Relaxed structures: AgAlCl4

Sheets with different numbers of (100) layers were taken from layered AgAlCl4, stacked as in the bulk. Indices refer to the conventional cell of the ordered crystal (C2/m). Each sheet stands free in vacuum, and its atoms and in-plane lattice relaxed.

A sheet of AgAlCl4 (C2/m), 3 layers, relaxed in PBE+D3(BJ) (Quantum ESPRESSO):
18
Lattice="6.8216 0 0 0 3.508 0 0 0 27.0462" pbc="T T F"
Cl 1.85 0 6.503
Cl 5.88 1.754 6.471
Al 6.818 0 7.812
Ag 3.383 1.754 7.945
Cl 4.996 0 9.194
Cl 0.914 1.754 9.178
Cl 0.458 0 12.187
Cl 3.231 1.754 12.162
Ag 4.812 0 13.523
Al 1.402 1.754 13.523
Cl 2.345 0 14.859
Cl 6.394 1.754 14.884
Cl 4.628 0 17.853
Cl 1.889 1.754 17.868
Ag 6.242 1.754 19.101
Al 2.807 0 19.234
Cl 0.953 0 20.543
Cl 3.745 1.754 20.575

A sheet of AgAlCl4 (C2/m), 4 layers, relaxed in PBE+D3(BJ) (Quantum ESPRESSO):
24
Lattice="6.8183 0 0 0 3.5079 0 0 0 32.7064" pbc="T T F"
Cl 1.849 0 6.5
Cl 5.876 1.754 6.469
Al 6.814 0 7.809
Ag 3.382 1.754 7.944
Cl 4.994 0 9.192
Cl 0.914 1.754 9.175
Cl 0.457 0 12.181
Cl 3.229 1.754 12.156
Ag 4.809 0 13.521
Al 1.4 1.754 13.516
Cl 2.344 0 14.853
Cl 6.391 1.754 14.879
Cl 4.63 0 17.828
Cl 1.859 1.754 17.854
Al 2.803 0 19.19
Ag 6.212 1.754 19.185
Cl 3.746 1.754 20.525
Cl 0.974 0 20.55
Cl 3.288 0 23.531
Cl 6.027 1.754 23.514
Ag 0.821 0 24.763
Al 4.207 1.754 24.897
Cl 5.145 0 26.238
Cl 2.353 1.754 26.207
